Monoclinic Ca3Li4In2 from first principles

Ca3Li4In2 was modelled from Ca3Ag4In2 (C2/m) by replacing Ag by Li.

r2SCAN: meta-GGA DFT (VASP), gave the structure
PBEsol: plane-wave DFT (VASP), relaxed for itself

Computing times, on virtual CPUs of a shared Intel Xeon server
Method | k-points | One run
r2SCAN (VASP) | 8×8×4 | not given
r2SCAN (GPAW) | 8×8×4 | 6.4 min on 8 CPUs
PBEsol (VASP) | 8×8×4 | not given
One run is the wall time to compute the 9-atom cell from scratch, at fixed geometry with those k-points, plus any analysis of its bands, orbitals and charges, which differs between methods.

An atom moved by 1.2 Å as the cell relaxed, so its bonds may not be those that it was built with. The cell's proportions changed by 31% as it relaxed. The density of states is a broadened average over interpolated bands, and can be 20% or more from the value at the Fermi level itself.

data_Ca3Li4In2
_symmetry_space_group_name_H-M 'C2/m'
_symmetry_Int_Tables_number 12
_cell_length_a 9.493
_cell_length_b 5.118
_cell_length_c 10.154
_cell_angle_alpha 90
_cell_angle_beta 116.27
_cell_angle_gamma 90
loop_
_atom_site_label
_atom_site_fract_x
_atom_site_fract_y
_atom_site_fract_z
Ca1 0 0 0
Ca2 0.1064 0 0.3899
Li1 0.3945 0 0.3314
Li2 0.3631 0 0.0694
In1 0.7202 0 0.2366

Property | Method and value
Formation energy (eV/atom) | r2SCAN gives −0.301, PBEsol gives −0.256
Volume per atom (Å³) | r2SCAN gives 24.58, PBEsol gives 24.12
Density of states at E_F (states/eV per atom) | r2SCAN gives 0.47, PBEsol gives 0.44

It has no band gap in r2SCAN, and the states at the Fermi level are mainly In p and Ca d. The machine-learned potential PET-OMAD-S has no result, as it relaxes the crystal to another structure.